Relaxed structures: Hf4ZrCo5

Films of Hf4ZrCo5 were cut with (110) or (101) faces. Each has the bulk's composition, and bare surfaces. Indices refer to the conventional cell of the ordered crystal (P4/mmm). On the cubic axes of the simpler crystal in which Zr and Hf aren't told apart, (110) is of the type {110} and (101) is of the type {510}. The in-plane lattice was held at the bulk's, and all atoms relaxed.

The (110) surface of Hf4ZrCo5 (P4/mmm), 8.8 Å film, spin-polarized, relaxed in r2SCAN:
40
Lattice="15.9104 0 0 0 4.4912 0 0 0 19.6165" pbc="T T F"
Zr 0 2.246 6.34
Hf 3.207 2.246 6.431
Hf 6.369 2.246 6.428
Hf 9.541 2.246 6.428
Hf 12.703 2.246 6.431
Co 1.623 0 6.682
Co 4.786 0 6.698
Co 7.955 0 6.693
Co 11.124 0 6.698
Co 14.287 0 6.682
Co 1.619 2.246 8.605
Co 4.786 2.246 8.625
Co 7.955 2.246 8.623
Co 11.124 2.246 8.625
Co 14.291 2.246 8.605
Zr 0 0 8.665
Hf 3.196 0 8.687
Hf 6.369 0 8.685
Hf 9.541 0 8.685
Hf 12.714 0 8.687
Hf 3.196 2.246 10.93
Hf 6.369 2.246 10.932
Hf 9.541 2.246 10.932
Hf 12.714 2.246 10.93
Co 1.619 0 11.012
Co 4.786 0 10.992
Co 7.955 0 10.994
Co 11.124 0 10.992
Co 14.291 0 11.012
Zr 0 2.246 10.951
Co 1.623 2.246 12.935
Co 4.786 2.246 12.919
Co 7.955 2.246 12.923
Co 11.124 2.246 12.919
Co 14.287 2.246 12.935
Hf 3.207 0 13.185
Hf 6.369 0 13.189
Hf 9.541 0 13.189
Hf 12.703 0 13.185
Zr 0 0 13.276

The (101) surface of Hf4ZrCo5 (P4/mmm), 9.2 Å film, spin-polarized, relaxed in r2SCAN:
30
Lattice="16.2243 0 0 0 3.1758 0 0 0 21.5669" pbc="T T F"
Co 1.194 1.588 6.611
Hf 9.168 0 6.701
Co 4.35 1.588 7.137
Hf 12.365 0 7.274
Zr 15.602 0 7.546
Co 7.735 1.588 7.968
Hf 2.538 0 8.132
Co 10.592 1.588 8.401
Hf 5.697 0 8.69
Co 13.61 1.588 8.949
Co 0.607 1.588 9.469
Hf 8.73 0 9.765
Co 3.76 1.588 10.027
Hf 11.835 0 10.331
Zr 14.984 0 10.783
Co 6.872 1.588 10.783
Hf 1.909 0 11.236
Co 9.983 1.588 11.54
Hf 5.014 0 11.802
Co 13.136 1.588 12.098
Co 0.133 1.588 12.618
Hf 8.046 0 12.877
Co 3.151 1.588 13.165
Hf 11.205 0 13.435
Co 6.009 1.588 13.599
Zr 14.366 0 14.021
Hf 1.379 0 14.293
Co 9.394 1.588 14.43
Hf 4.575 0 14.866
Co 12.55 1.588 14.956

The (101) surface of Hf4ZrCo5 (P4/mmm), 9.2 Å film, spin-polarized, relaxed in PBEsol:
30
Lattice="15.9524 0 0 0 3.1191 0 0 0 21.5669" pbc="T T F"
Hf 8.946 0 6.766
Co 1 1.56 6.784
Co 4.244 1.56 7.246
Hf 12.047 0 7.344
Zr 15.25 0 7.648
Hf 2.468 0 8.147
Co 7.66 1.56 8.076
Co 10.401 1.56 8.438
Hf 5.623 0 8.645
Co 13.307 1.56 8.964
Co 0.604 1.56 9.482
Hf 8.603 0 9.856
Co 3.708 1.56 9.958
Hf 11.632 0 10.358
Zr 14.733 0 10.783
Co 6.756 1.56 10.783
Hf 1.881 0 11.209
Co 9.805 1.56 11.609
Hf 4.91 0 11.711
Co 12.909 1.56 12.085
Co 0.206 1.56 12.603
Hf 7.89 0 12.921
Co 3.111 1.56 13.129
Hf 11.045 0 13.42
Co 5.853 1.56 13.491
Zr 14.215 0 13.919
Hf 1.466 0 14.223
Co 9.269 1.56 14.321
Hf 4.567 0 14.801
Co 12.513 1.56 14.783
